Relaxed structures: LiInIr4O8

In LiInIr4O8, every In atom was replaced by Al, Sc or Ga. Each began in the structure of LiInIr4O8, and the atoms and the lattice relaxed within its symmetry.

LiGaIr4O8 (F-43m), held on the lattice of LiInIr4O8, relaxed in PBE (Quantum ESPRESSO):
{"group": "F-43m", "cell": {"a": 8.885}, "sites": [["Ga", "4a", 0, 0, 0], ["Ir", "16e", 0.123, 0.123, 0.377], ["Li", "4d", 0.25, 0.25, 0.75], ["O", "16e", 0.109, 0.109, 0.609], ["O", "16e", 0.1409, 0.1409, 0.1409]]}
